Computed properties of Zr4IrPt3Ga2Al2 (Imm2)

This crystal was built from Zr2Pt2GaAl (P-6m2) by replacing 25% of the Pt by Ir in an ordered pattern.

The geometry is from r2SCAN (VASP, 450 eV cutoff) under symmetry constraints. Values from PBEsol (VASP) and the machine-learned potential PET-OMAD-S follow a separate relaxation.

Computing times, on virtual CPUs of a shared AMD EPYC server
Method | k-points | One run
r2SCAN (VASP) | 8×8×8 | not given
r2SCAN (GPAW) | 8×8×8 | 25 min on 8 CPUs
PBEsol (VASP) | 8×8×8 | not given
PET-OMAD-S | n/a | under 1 s on 1 CPU
One run is the wall time to compute the 12-atom cell from scratch, at fixed geometry with those k-points, plus any analysis of its bands, orbitals and charges, which differs between methods.

A machine-learned potential finds that this structure, once disturbed, distorts and gains at least 51 meV per atom. The density of states is a broadened average over interpolated bands, and can be 20% or more from the value at the Fermi level itself.

The crystal is orthorhombic (Imm2). Its primitive cell in extended XYZ format, in Å:
12
Lattice="3.8287 0 -2.2105 -3.8338 6.1031 -2.2194 0.0052 6.1031 4.4299" pbc="T T T"
Al 1.272 6.103 2.203
Al -2.548 6.103 0.007
Ga -1.273 8.947 2.216
Ga 2.556 3.259 0.006
Zr 0.013 1.536 0.022
Zr -0.012 7.612 -0.021
Zr -0.012 4.594 -0.021
Zr 0.013 10.671 0.022
Ir -1.277 6.103 2.208
Pt -1.283 6.103 -2.222
Pt 1.276 3.064 -2.21
Pt -2.552 9.142 0

Method | Formation energy (eV/atom) | Volume per atom (Å³) | Bulk modulus (GPa) | Density of states within 0.4 eV of E_F (states/eV per atom)
r2SCAN | −0.985 | 17.26 | n/a | 0.65
PBEsol | −0.925 | 16.68 | n/a | 0.58
PET-OMAD-S | −0.912 | 16.77 | 139 | n/a

It has no band gap in r2SCAN.

At 0 K, PET-OMAD-S finds no imaginary vibration in a supercell of 24 atoms.